Relaxed structures: AlAs

The outermost plane of As on both faces of a (110) film of AlAs was replaced by N, P or Sb. The film has 14 atoms in its cell. They relaxed, at the in-plane lattice that an earlier step gave it.

A (110) film of AlAs, about 14 Å thick, relaxed in r2SCAN (GPAW):
14
Lattice="5.6831 0 0 0 4.0186 0 0 0 25.0561" pbc="T T F"
As 1.342 0 6.287
Al 2.505 2.009 6.965
Al 0.102 0 8.418
As 4.359 2.009 8.522
As 1.48 0 10.496
Al 2.915 2.009 10.536
Al 0.085 0 12.528
As 4.346 2.009 12.528
Al 2.915 2.009 14.52
As 1.48 0 14.56
As 4.359 2.009 16.534
Al 0.102 0 16.638
Al 2.505 2.009 18.091
As 1.342 0 18.769

A (110) film of AlAs, about 14 Å thick, with N for the outermost As, relaxed in r2SCAN (GPAW):
14
Lattice="5.6831 0 0 0 4.0186 0 0 0 25.4813" pbc="T T F"
N 1.613 0 7.408
Al 2.173 2.009 7.431
Al 0.153 0 8.559
As 4.344 2.009 8.605
As 1.47 0 10.711
Al 2.937 2.009 10.726
Al 0.103 0 12.741
As 4.354 2.009 12.741
As 1.47 0 14.771
Al 2.937 2.009 14.755
Al 0.153 0 16.923
As 4.344 2.009 16.876
N 1.613 0 18.073
Al 2.173 2.009 18.05

A (110) film of AlAs, about 14 Å thick, with P for the outermost As, relaxed in r2SCAN (GPAW):
14
Lattice="5.6831 0 0 0 4.0186 0 0 0 25.4813" pbc="T T F"
P 1.387 0 6.648
Al 2.459 2.009 7.216
Al 0.101 0 8.627
As 4.358 2.009 8.72
As 1.478 0 10.709
Al 2.917 2.009 10.747
Al 0.088 0 12.741
As 4.347 2.009 12.741
Al 2.917 2.009 14.735
As 1.478 0 14.773
As 4.358 2.009 16.762
Al 0.101 0 16.854
Al 2.459 2.009 18.265
P 1.387 0 18.833

A (110) film of AlAs, about 14 Å thick, with Sb for the outermost As, relaxed in r2SCAN (GPAW):
14
Lattice="5.6831 0 0 0 4.0186 0 0 0 25.4813" pbc="T T F"
Sb 1.272 0 6.213
Al 2.612 2.009 7.103
Al 0.099 0 8.632
As 4.358 2.009 8.768
As 1.475 0 10.709
Al 2.901 2.009 10.755
Al 0.07 0 12.741
As 4.334 2.009 12.741
Al 2.901 2.009 14.726
As 1.475 0 14.773
As 4.358 2.009 16.713
Al 0.099 0 16.849
Al 2.612 2.009 18.379
Sb 1.272 0 19.268
